Relaxed structures: MoN

The amount of Ir in MoN was varied, by putting it in place of one Mo atom (site 1 of 2) in cells of 48 and 16 atoms. In each cell the atoms and the lattice relaxed.

MoN (P63mc), relaxed in SG4 (VASP):
{"group": "P6_3mc", "cell": {"a": 5.67, "c": 5.631}, "sites": [["Mo", "2a", 0, 0, 0.4956], ["Mo", "6c", 0.019, 0.5095, 0.0018], ["N", "2b", "1/3", "2/3", 0.7332], ["N", "6c", 0.1666, 0.3332, 0.2561]]}

MoN (P63mc), relaxed in LAK (VASP):
{"group": "P6_3mc", "cell": {"a": 5.811, "c": 5.699}, "sites": [["Mo", "2a", 0, 0, 0.4955], ["Mo", "6c", 0.0322, 0.5161, 0.0023], ["N", "2b", "1/3", "2/3", 0.7255], ["N", "6c", 0.1664, 0.3329, 0.2582]]}

Ir substituting for Mo (site 1 of 2) in MoN (P63mc), 4.17% Ir, relaxed in r2SCAN (our DFT code):
{"group": "R3", "cell": {"a": 9.945, "c": 16.935}, "sites": [["Ir", "3a", 0, 0, 0.6769], ["Mo", "3a", 0, 0, 0.0028], ["Mo", "3a", 0, 0, 0.1682], ["Mo", "3a", 0, 0, 0.3352], ["Mo", "3a", 0, 0, 0.5029], ["Mo", "3a", 0, 0, 0.838], ["Mo", "9b", 0.0019, 0.486, 0.9987], ["Mo", "9b", 0.1536, 0.3354, 0.9993], ["Mo", "9b", 0.1539, 0.3375, 0.6656], ["Mo", "9b", 0.1547, 0.818, 0.8326], ["Mo", "9b", 0.1548, 0.8149, 0.1659], ["Mo", "9b", 0.1555, 0.8179, 0.4989], ["N", "9b", 0.0001, 0.6673, 0.9247], ["N", "9b", 0.0007, 0.3338, 0.0912], ["N", "9b", 0.002, 0.827, 0.7458], ["N", "9b", 0.0025, 0.1669, 0.9141], ["N", "9b", 0.0025, 0.167, 0.2471], ["N", "9b", 0.0028, 0.834, 0.4136], ["N", "9b", 0.0029, 0.1721, 0.5784], ["N", "9b", 0.0034, 0.8347, 0.0811]]}

Ir substituting for Mo (site 1 of 2) in MoN (P63mc), 4.17% Ir, relaxed in PBEsol (our DFT code):
{"group": "R3", "cell": {"a": 9.852, "c": 16.879}, "sites": [["Ir", "3a", 0, 0, 0.676], ["Mo", "3a", 0, 0, 0.0026], ["Mo", "3a", 0, 0, 0.1684], ["Mo", "3a", 0, 0, 0.3355], ["Mo", "3a", 0, 0, 0.503], ["Mo", "3a", 0, 0, 0.8377], ["Mo", "9b", 0.0029, 0.49, 0.9988], ["Mo", "9b", 0.156, 0.8204, 0.166], ["Mo", "9b", 0.1563, 0.334, 0.9992], ["Mo", "9b", 0.1569, 0.3369, 0.6656], ["Mo", "9b", 0.1569, 0.8234, 0.8325], ["Mo", "9b", 0.1575, 0.823, 0.499], ["N", "9b", 0.0001, 0.6672, 0.9233], ["N", "9b", 0.0004, 0.1658, 0.2476], ["N", "9b", 0.0007, 0.8329, 0.4143], ["N", "9b", 0.0007, 0.8268, 0.7467], ["N", "9b", 0.0008, 0.3338, 0.0897], ["N", "9b", 0.001, 0.1709, 0.5789], ["N", "9b", 0.0011, 0.1666, 0.9144], ["N", "9b", 0.0011, 0.8336, 0.0813]]}

Ir substituting for Mo (site 1 of 2) in MoN (P63mc), 4.17% Ir, relaxed in SG4 (VASP):
{"group": "R3", "cell": {"a": 9.838, "c": 16.887}, "sites": [["Ir", "3a", 0, 0, 0.6754], ["Mo", "3a", 0, 0, 0.0024], ["Mo", "3a", 0, 0, 0.1683], ["Mo", "3a", 0, 0, 0.3354], ["Mo", "3a", 0, 0, 0.5027], ["Mo", "3a", 0, 0, 0.8374], ["Mo", "9b", 0.0029, 0.4906, 0.9989], ["Mo", "9b", 0.1565, 0.8211, 0.166], ["Mo", "9b", 0.157, 0.3341, 0.9993], ["Mo", "9b", 0.1576, 0.8242, 0.8325], ["Mo", "9b", 0.1576, 0.3371, 0.6656], ["Mo", "9b", 0.158, 0.8236, 0.4991], ["N", "9b", 0, 0.6672, 0.9231], ["N", "9b", 0.0003, 0.1658, 0.2477], ["N", "9b", 0.0006, 0.8329, 0.4144], ["N", "9b", 0.0006, 0.8266, 0.7469], ["N", "9b", 0.0008, 0.3338, 0.0894], ["N", "9b", 0.001, 0.171, 0.5791], ["N", "9b", 0.0011, 0.8336, 0.0813], ["N", "9b", 0.0011, 0.1666, 0.9144]]}

Ir substituting for Mo (site 1 of 2) in MoN (P63mc), 4.17% Ir, relaxed in HSE06 (our DFT code):
{"group": "R3", "cell": {"a": 9.871, "c": 16.792}, "sites": [["Ir", "3a", 0, 0, 0.6714], ["Mo", "3a", 0, 0, 0.0017], ["Mo", "3a", 0, 0, 0.1675], ["Mo", "3a", 0, 0, 0.3348], ["Mo", "3a", 0, 0, 0.5018], ["Mo", "3a", 0, 0, 0.836], ["Mo", "9b", 0.0055, 0.4876, 0.999], ["Mo", "9b", 0.1546, 0.3363, 0.9992], ["Mo", "9b", 0.1565, 0.342, 0.6661], ["Mo", "9b", 0.1565, 0.8167, 0.8324], ["Mo", "9b", 0.1569, 0.814, 0.1664], ["Mo", "9b", 0.1578, 0.8167, 0.499], ["N", "9b", 0.0005, 0.6656, 0.591], ["N", "9b", 0.0014, 0.3339, 0.0909], ["N", "9b", 0.0027, 0.167, 0.2466], ["N", "9b", 0.0031, 0.8303, 0.7448], ["N", "9b", 0.004, 0.8344, 0.4144], ["N", "9b", 0.0044, 0.1706, 0.5826], ["N", "9b", 0.0055, 0.1686, 0.9139], ["N", "9b", 0.0062, 0.8354, 0.081]]}

Ir substituting for Mo (site 1 of 2) in MoN (P63mc), 12.5% Ir, relaxed in r2SCAN (our DFT code):
{"group": "P3m1", "cell": {"a": 5.742, "c": 5.687}, "sites": [["Ir", "1a", 0, 0, 0.043], ["Mo", "1a", 0, 0, 0.5262], ["Mo", "3d", 0.0312, 0.5156, 0.9934], ["Mo", "3d", 0.5139, 0.0279, 0.4947], ["N", "1b", "1/3", "2/3", 0.2727], ["N", "1c", "2/3", "1/3", 0.7756], ["N", "3d", 0.1701, 0.3401, 0.7331], ["N", "3d", 0.3513, 0.1756, 0.238]]}

Ir substituting for Mo (site 1 of 2) in MoN (P63mc), 12.5% Ir, relaxed in PBEsol (our DFT code):
{"group": "P3m1", "cell": {"a": 5.693, "c": 5.662}, "sites": [["Ir", "1a", 0, 0, 0.0393], ["Mo", "1a", 0, 0, 0.524], ["Mo", "3d", 0.0259, 0.5129, 0.9937], ["Mo", "3d", 0.511, 0.0221, 0.4947], ["N", "1b", "1/3", "2/3", 0.2696], ["N", "1c", "2/3", "1/3", 0.7724], ["N", "3d", 0.1703, 0.3405, 0.7342], ["N", "3d", 0.3498, 0.1749, 0.2406]]}

Ir substituting for Mo (site 1 of 2) in MoN (P63mc), 12.5% Ir, relaxed in LDA (VASP):
{"group": "P3m1", "cell": {"a": 5.667, "c": 5.633}, "sites": [["Ir", "1a", 0, 0, 0.0374], ["Mo", "1a", 0, 0, 0.5231], ["Mo", "3d", 0.0253, 0.5126, 0.9939], ["Mo", "3d", 0.5108, 0.0215, 0.495], ["N", "1b", "1/3", "2/3", 0.2696], ["N", "1c", "2/3", "1/3", 0.7724], ["N", "3d", 0.1704, 0.3407, 0.7341], ["N", "3d", 0.3503, 0.1751, 0.2411]]}

Ir substituting for Mo (site 1 of 2) in MoN (P63mc), 12.5% Ir, relaxed in SG4 (VASP):
{"group": "P3m1", "cell": {"a": 5.685, "c": 5.665}, "sites": [["Ir", "1a", 0, 0, 0.0378], ["Mo", "1a", 0, 0, 0.5233], ["Mo", "3d", 0.025, 0.5125, 0.9939], ["Mo", "3d", 0.5105, 0.021, 0.4949], ["N", "1b", "1/3", "2/3", 0.2691], ["N", "1c", "2/3", "1/3", 0.7719], ["N", "3d", 0.1703, 0.3406, 0.7345], ["N", "3d", 0.3503, 0.1751, 0.2411]]}

Ir substituting for Mo (site 1 of 2) in MoN (P63mc), 12.5% Ir, relaxed in LAK (VASP):
{"group": "P3m1", "cell": {"a": 5.818, "c": 5.751}, "sites": [["Ir", "1a", 0, 0, 0.0484], ["Mo", "1a", 0, 0, 0.5297], ["Mo", "3d", 0.0313, 0.5156, 0.494], ["Mo", "3d", 0.517, 0.034, 0.9925], ["N", "1b", "1/3", "2/3", 0.7759], ["N", "1c", "2/3", "1/3", 0.273], ["N", "3d", 0.1764, 0.3528, 0.2367], ["N", "3d", 0.3399, 0.1699, 0.7328]]}

Ir substituting for Mo (site 1 of 2) in MoN (P63mc), 12.5% Ir, relaxed in HSE06 (our DFT code):
{"group": "P3m1", "cell": {"a": 5.696, "c": 5.651}, "sites": [["Ir", "1a", 0, 0, 0.958], ["Mo", "1a", 0, 0, 0.4729], ["Mo", "3d", 0.0314, 0.5157, 0.0068], ["Mo", "3d", 0.514, 0.028, 0.5058], ["N", "1b", "1/3", "2/3", 0.7288], ["N", "1c", "2/3", "1/3", 0.2258], ["N", "3d", 0.1695, 0.339, 0.2643], ["N", "3d", 0.3515, 0.1758, 0.7629]]}
